Relaxed structures: Zn6S5Se

In Zn6S5Se, one S atom in 10 (site 1 of 5) was replaced by P or Sb. All runs used one cell of 24 atoms, in which the atoms and the lattice relaxed.

Zn6S5Se (Cm), relaxed in PBE:
{"group": "Cm", "cell": {"a": 20.177, "b": 3.883, "c": 6.727, "beta": 109.48}, "sites": [["S", "2a", 0.124, 0, 0.126], ["S", "2a", 0.1241, 0.5, 0.622], ["S", "2a", 0.2915, 0.5, 0.4589], ["S", "2a", 0.4594, 0, 0.791], ["S", "2a", 0.4599, 0.5, 0.2946], ["Se", "2a", 0.2912, 0, 0.9571], ["Zn", "2a", 0.0006, 0.5, 0.4997], ["Zn", "2a", 0.1619, 0, 0.8296], ["Zn", "2a", 0.1666, 0.5, 0.3323], ["Zn", "2a", 0.3353, 0, 0.659], ["Zn", "2a", 0.3364, 0.5, 0.1797], ["Zn", "2a", 0.4994, 0.5, 0]]}

P substituting for S (site 1 of 5) in Zn6S5Se (Cm), 1 in 10, spin-polarized, relaxed in PBE:
24
Lattice="-2.2329 -3.867 6.354 2.2442 -3.8778 -6.3567 10.1086 -1.9509 0.0108" pbc="T T T"
S 4.479 -3.89 -5.574
Zn 1.138 -5.812 -3.167
Zn 7.971 -5.822 -3.215
Zn 4.396 -3.843 -3.207
S 3.357 -5.815 -2.378
S 10.144 -5.825 -2.367
Se 6.73 -3.899 -2.373
P 3.343 -1.947 -2.369
Zn 10.116 -9.689 0.001
Zn 3.36 -5.816 0.006
Zn 10.111 -5.827 0.007
Zn 3.383 -1.938 -0.035
Zn 6.759 -7.757 0.078
Zn 6.765 -3.882 0.086
S 8.993 -7.758 0.809
S 5.613 -5.819 0.793
S 2.241 -3.871 0.779
S 9.007 -3.887 0.826
S 5.623 -1.95 0.813
Zn 5.698 -5.815 3.135
Zn 2.147 -3.899 3.142
Zn -1.065 -5.791 3.185
S 7.882 -5.815 3.98
Se 4.479 -3.874 3.976

Sb substituting for S (site 1 of 5) in Zn6S5Se (Cm), 1 in 10, spin-polarized, relaxed in PBE:
24
Lattice="-2.2454 -3.9044 6.3942 2.2569 -3.9176 -6.3981 10.2616 -1.9706 0.0445" pbc="T T T"
Zn 4.593 -4.047 -3.262
Zn 8.132 -5.907 -3.162
S 3.371 -5.869 -2.378
Se 6.882 -3.964 -2.361
Sb 3.357 -1.964 -2.387
S 10.292 -5.911 -2.339
Zn 3.434 -5.877 0.028
Zn 10.247 -5.881 0.038
Zn 6.836 -7.829 0.079
Zn 6.868 -3.93 0.111
Zn 3.507 -1.957 0.183
S 2.272 -7.831 0.776
S 9.088 -7.833 0.787
S 5.69 -5.876 0.815
S 2.269 -3.915 0.773
S 9.141 -3.93 0.858
S 5.764 -1.974 0.894
Zn 2.306 -3.756 3.111
Zn 8.991 -7.803 3.169
Zn 5.754 -5.859 3.175
Zn 9.135 -3.932 3.243
S 7.948 -5.839 4.025
Se 4.569 -3.893 4.016
Zn 7.984 -5.875 6.42
